Relaxed structures: As2Te3

In As2Te3, one Te atom in 21 (3-fold site) was replaced by Li, Al or Pt. All runs used one cell of 35 atoms, in which the atoms and the lattice relaxed.

Li substituting for Te (3-fold site) in As2Te3 (R-3m), 1 in 21, relaxed in r2SCAN+rVV10:
{"group": "R3", "cell": {"a": 10.709, "c": 29.551}, "sites": [["As", "3a", 0, 0, 0.4098], ["As", "3a", 0, 0, 0.6084], ["As", "9b", 0.0437, 0.8167, 0.2605], ["As", "9b", 0.0581, 0.8193, 0.0655], ["As", "9b", 0.1229, 0.4306, 0.608], ["As", "9b", 0.1462, 0.4382, 0.3905], ["Li", "3a", 0, 0, 0.1955], ["Te", "3a", 0, 0, 0.0012], ["Te", "3a", 0, 0, 0.7809], ["Te", "9b", 0.0433, 0.8037, 0.4531], ["Te", "9b", 0.0459, 0.809, 0.6688], ["Te", "9b", 0.0508, 0.8091, 0.8843], ["Te", "9b", 0.1452, 0.4272, 0.2191], ["Te", "9b", 0.1459, 0.4318, 0.9997], ["Te", "9b", 0.1502, 0.4317, 0.7853]]}

Li substituting for Te (3-fold site) in As2Te3 (R-3m), 1 in 21, relaxed in rVV10:
{"group": "R3", "cell": {"a": 11.014, "c": 29.416}, "sites": [["As", "3a", 0, 0, 0.4102], ["As", "3a", 0, 0, 0.606], ["As", "9b", 0.0445, 0.8195, 0.2613], ["As", "9b", 0.0553, 0.8203, 0.0678], ["As", "9b", 0.1221, 0.4308, 0.6051], ["As", "9b", 0.1502, 0.4372, 0.3916], ["Li", "3a", 0, 0, 0.1929], ["Te", "3a", 0, 0, 0.0018], ["Te", "3a", 0, 0, 0.7833], ["Te", "9b", 0.0447, 0.8101, 0.6686], ["Te", "9b", 0.046, 0.8063, 0.4551], ["Te", "9b", 0.0507, 0.8063, 0.8819], ["Te", "9b", 0.1435, 0.4244, 0.2161], ["Te", "9b", 0.1441, 0.4299, 0.9992], ["Te", "9b", 0.1514, 0.4346, 0.7886]]}

Al substituting for Te (3-fold site) in As2Te3 (R-3m), 1 in 21, relaxed in r2SCAN+rVV10:
{"group": "R3", "cell": {"a": 10.762, "c": 29.099}, "sites": [["Al", "3a", 0, 0, 0.8101], ["As", "3a", 0, 0, 0.3901], ["As", "3a", 0, 0, 0.5872], ["As", "9b", 0.02, 0.2356, 0.0569], ["As", "9b", 0.045, 0.2264, 0.2761], ["As", "9b", 0.1573, 0.7289, 0.5983], ["As", "9b", 0.1649, 0.7088, 0.4188], ["Te", "3a", 0, 0, 0.2167], ["Te", "3a", 0, 0, 0.9971], ["Te", "9b", 0.0469, 0.2372, 0.6646], ["Te", "9b", 0.0482, 0.2389, 0.4493], ["Te", "9b", 0.0499, 0.2304, 0.876], ["Te", "9b", 0.1381, 0.7125, 0.2117], ["Te", "9b", 0.1416, 0.7108, 0.9971], ["Te", "9b", 0.1428, 0.718, 0.7842]]}

Al substituting for Te (3-fold site) in As2Te3 (R-3m), 1 in 21, relaxed in rVV10:
{"group": "R3", "cell": {"a": 11.044, "c": 29.153}, "sites": [["Al", "3a", 0, 0, 0.1969], ["As", "3a", 0, 0, 0.4109], ["As", "3a", 0, 0, 0.6075], ["As", "9b", 0.0433, 0.8269, 0.2518], ["As", "9b", 0.0591, 0.8224, 0.0695], ["As", "9b", 0.1206, 0.4312, 0.6065], ["As", "9b", 0.1517, 0.439, 0.3913], ["Te", "3a", 0, 0, 0.0022], ["Te", "3a", 0, 0, 0.7854], ["Te", "9b", 0.0443, 0.8101, 0.6693], ["Te", "9b", 0.0471, 0.8072, 0.4557], ["Te", "9b", 0.0494, 0.8081, 0.8805], ["Te", "9b", 0.1418, 0.4283, 0.0008], ["Te", "9b", 0.1425, 0.4265, 0.2148], ["Te", "9b", 0.1536, 0.4377, 0.7921]]}

Pt substituting for Te (3-fold site) in As2Te3 (R-3m), 1 in 21, relaxed in r2SCAN+rVV10:
{"group": "R3", "cell": {"a": 10.808, "c": 28.758}, "sites": [["As", "3a", 0, 0, 0.3894], ["As", "3a", 0, 0, 0.5866], ["As", "9b", 0.0131, 0.236, 0.0582], ["As", "9b", 0.0536, 0.229, 0.2759], ["As", "9b", 0.1604, 0.7266, 0.598], ["As", "9b", 0.1752, 0.7068, 0.4213], ["Pt", "3a", 0, 0, 0.8112], ["Te", "3a", 0, 0, 0.2163], ["Te", "3a", 0, 0, 0.9964], ["Te", "9b", 0.0478, 0.2214, 0.8726], ["Te", "9b", 0.0483, 0.2363, 0.6643], ["Te", "9b", 0.0491, 0.2421, 0.4501], ["Te", "9b", 0.1375, 0.7125, 0.211], ["Te", "9b", 0.1379, 0.7161, 0.7842], ["Te", "9b", 0.1416, 0.7096, 0.9979]]}

Pt substituting for Te (3-fold site) in As2Te3 (R-3m), 1 in 21, relaxed in rVV10:
{"group": "R3", "cell": {"a": 11.071, "c": 28.875}, "sites": [["As", "3a", 0, 0, 0.3922], ["As", "3a", 0, 0, 0.5891], ["As", "9b", 0.017, 0.2338, 0.0609], ["As", "9b", 0.0534, 0.2295, 0.2755], ["As", "9b", 0.1578, 0.7244, 0.5965], ["As", "9b", 0.173, 0.7083, 0.4174], ["Pt", "3a", 0, 0, 0.8067], ["Te", "3a", 0, 0, 0.2148], ["Te", "3a", 0, 0, 0.9973], ["Te", "9b", 0.048, 0.221, 0.871], ["Te", "9b", 0.0485, 0.2416, 0.452], ["Te", "9b", 0.0486, 0.237, 0.6659], ["Te", "9b", 0.137, 0.7135, 0.7857], ["Te", "9b", 0.1396, 0.7129, 0.2105], ["Te", "9b", 0.1424, 0.7097, 0.9979]]}
